Relaxed structures: NiAl5

In NiAl5, every Ni atom was replaced by Cu, Ru or Pt. Each began in the structure of NiAl5, and the atoms and the lattice relaxed within its symmetry.

NiAl5 (P-3m1), relaxed in PBEsol (Quantum ESPRESSO):
{"group": "P-3m1", "cell": {"a": 2.808, "c": 13.02}, "sites": [["Al", "1b", 0, 0, 0.5], ["Al", "2d", "1/3", "2/3", 0.1415], ["Al", "2d", "1/3", "2/3", 0.6795], ["Ni", "1a", 0, 0, 0]]}

NiAl5 (P-3m1), relaxed in rev-vdW-DF2 (VASP):
{"group": "P-3m1", "cell": {"a": 2.832, "c": 13.042}, "sites": [["Al", "1b", 0, 0, 0.5], ["Al", "2d", "1/3", "2/3", 0.1414], ["Al", "2d", "1/3", "2/3", 0.6797], ["Ni", "1a", 0, 0, 0]]}

NiAl5 (P-3m1), relaxed in MS0 (VASP):
{"group": "P-3m1", "cell": {"a": 2.817, "c": 13.029}, "sites": [["Al", "1b", 0, 0, 0.5], ["Al", "2d", "1/3", "2/3", 0.1403], ["Al", "2d", "1/3", "2/3", 0.6803], ["Ni", "1a", 0, 0, 0]]}

NiAl5 (P-3m1), relaxed in WC (SIESTA):
{"group": "P-3m1", "cell": {"a": 2.814, "c": 13.043}, "sites": [["Al", "1b", 0, 0, 0.5], ["Al", "2d", "1/3", "2/3", 0.1422], ["Al", "2d", "1/3", "2/3", 0.6793], ["Ni", "1a", 0, 0, 0]]}

CuAl5 (P-3m1), relaxed in r2SCAN (VASP):
{"group": "P-3m1", "cell": {"a": 2.806, "c": 13.248}, "sites": [["Al", "1b", 0, 0, 0.5], ["Al", "2d", "1/3", "2/3", 0.1516], ["Al", "2d", "1/3", "2/3", 0.6749], ["Cu", "1a", 0, 0, 0]]}

CuAl5 (P-3m1), relaxed in PBEsol (Quantum ESPRESSO):
{"group": "P-3m1", "cell": {"a": 2.82, "c": 13.247}, "sites": [["Al", "1b", 0, 0, 0.5], ["Al", "2d", "1/3", "2/3", 0.1499], ["Al", "2d", "1/3", "2/3", 0.6762], ["Cu", "1a", 0, 0, 0]]}

CuAl5 (P-3m1), relaxed in rev-vdW-DF2 (VASP):
{"group": "P-3m1", "cell": {"a": 2.844, "c": 13.312}, "sites": [["Al", "1b", 0, 0, 0.5], ["Al", "2d", "1/3", "2/3", 0.1502], ["Al", "2d", "1/3", "2/3", 0.6762], ["Cu", "1a", 0, 0, 0]]}

CuAl5 (P-3m1), relaxed in MS0 (VASP):
{"group": "P-3m1", "cell": {"a": 2.829, "c": 13.253}, "sites": [["Al", "1b", 0, 0, 0.5], ["Al", "2d", "1/3", "2/3", 0.1485], ["Al", "2d", "1/3", "2/3", 0.6772], ["Cu", "1a", 0, 0, 0]]}

CuAl5 (P-3m1), relaxed in WC (SIESTA):
{"group": "P-3m1", "cell": {"a": 2.823, "c": 13.309}, "sites": [["Al", "1b", 0, 0, 0.5], ["Al", "2d", "1/3", "2/3", 0.151], ["Al", "2d", "1/3", "2/3", 0.6756], ["Cu", "1a", 0, 0, 0]]}

RuAl5 (P-3m1), relaxed in PBEsol (Quantum ESPRESSO):
{"group": "P-3m1", "cell": {"a": 2.857, "c": 13.112}, "sites": [["Al", "1b", 0, 0, 0.5], ["Al", "2d", "1/3", "2/3", 0.1466], ["Al", "2d", "1/3", "2/3", 0.6761], ["Ru", "1a", 0, 0, 0]]}

RuAl5 (P-3m1), relaxed in rev-vdW-DF2 (VASP):
{"group": "P-3m1", "cell": {"a": 2.877, "c": 13.153}, "sites": [["Al", "1b", 0, 0, 0.5], ["Al", "2d", "1/3", "2/3", 0.1465], ["Al", "2d", "1/3", "2/3", 0.6763], ["Ru", "1a", 0, 0, 0]]}

RuAl5 (P-3m1), relaxed in MS0 (VASP):
{"group": "P-3m1", "cell": {"a": 2.87, "c": 13.104}, "sites": [["Al", "1b", 0, 0, 0.5], ["Al", "2d", "1/3", "2/3", 0.1462], ["Al", "2d", "1/3", "2/3", 0.6761], ["Ru", "1a", 0, 0, 0]]}

RuAl5 (P-3m1), relaxed in WC (SIESTA):
{"group": "P-3m1", "cell": {"a": 2.861, "c": 13.157}, "sites": [["Al", "1b", 0, 0, 0.5], ["Al", "2d", "1/3", "2/3", 0.1475], ["Al", "2d", "1/3", "2/3", 0.6758], ["Ru", "1a", 0, 0, 0]]}

PtAl5 (P-3m1), relaxed in rev-vdW-DF2 (VASP):
{"group": "P-3m1", "cell": {"a": 2.916, "c": 13.114}, "sites": [["Al", "1b", 0, 0, 0.5], ["Al", "2d", "1/3", "2/3", 0.1529], ["Al", "2d", "1/3", "2/3", 0.6748], ["Pt", "1a", 0, 0, 0]]}

PtAl5 (P-3m1), relaxed in MS0 (VASP):
{"group": "P-3m1", "cell": {"a": 2.899, "c": 13.055}, "sites": [["Al", "1b", 0, 0, 0.5], ["Al", "2d", "1/3", "2/3", 0.152], ["Al", "2d", "1/3", "2/3", 0.6751], ["Pt", "1a", 0, 0, 0]]}

PtAl5 (P-3m1), relaxed in WC (SIESTA):
{"group": "P-3m1", "cell": {"a": 2.892, "c": 13.158}, "sites": [["Al", "1b", 0, 0, 0.5], ["Al", "2d", "1/3", "2/3", 0.1537], ["Al", "2d", "1/3", "2/3", 0.6743], ["Pt", "1a", 0, 0, 0]]}

PtAl5 (P-3m1), held on the lattice of NiAl5, relaxed in r2SCAN (VASP):
{"group": "P-3m1", "cell": {"a": 2.795, "c": 13.004}, "sites": [["Al", "1b", 0, 0, 0.5], ["Al", "2d", "1/3", "2/3", 0.1564], ["Al", "2d", "1/3", "2/3", 0.6725], ["Pt", "1a", 0, 0, 0]]}

PtAl5 (P-3m1), held on the lattice of NiAl5, relaxed in PBEsol (Quantum ESPRESSO):
{"group": "P-3m1", "cell": {"a": 2.808, "c": 13.018}, "sites": [["Al", "1b", 0, 0, 0.5], ["Al", "2d", "1/3", "2/3", 0.1553], ["Al", "2d", "1/3", "2/3", 0.6733], ["Pt", "1a", 0, 0, 0]]}

PtAl5 (P-3m1), held on the lattice of NiAl5, relaxed in rev-vdW-DF2 (VASP):
{"group": "P-3m1", "cell": {"a": 2.832, "c": 13.045}, "sites": [["Al", "1b", 0, 0, 0.5], ["Al", "2d", "1/3", "2/3", 0.1555], ["Al", "2d", "1/3", "2/3", 0.6734], ["Pt", "1a", 0, 0, 0]]}

PtAl5 (P-3m1), held on the lattice of NiAl5, relaxed in MS0 (VASP):
{"group": "P-3m1", "cell": {"a": 2.816, "c": 13.03}, "sites": [["Al", "1b", 0, 0, 0.5], ["Al", "2d", "1/3", "2/3", 0.1542], ["Al", "2d", "1/3", "2/3", 0.6741], ["Pt", "1a", 0, 0, 0]]}

PtAl5 (P-3m1), held on the lattice of NiAl5, relaxed in WC (SIESTA):
{"group": "P-3m1", "cell": {"a": 2.814, "c": 13.041}, "sites": [["Al", "1b", 0, 0, 0.5], ["Al", "2d", "1/3", "2/3", 0.1561], ["Al", "2d", "1/3", "2/3", 0.6729], ["Pt", "1a", 0, 0, 0]]}
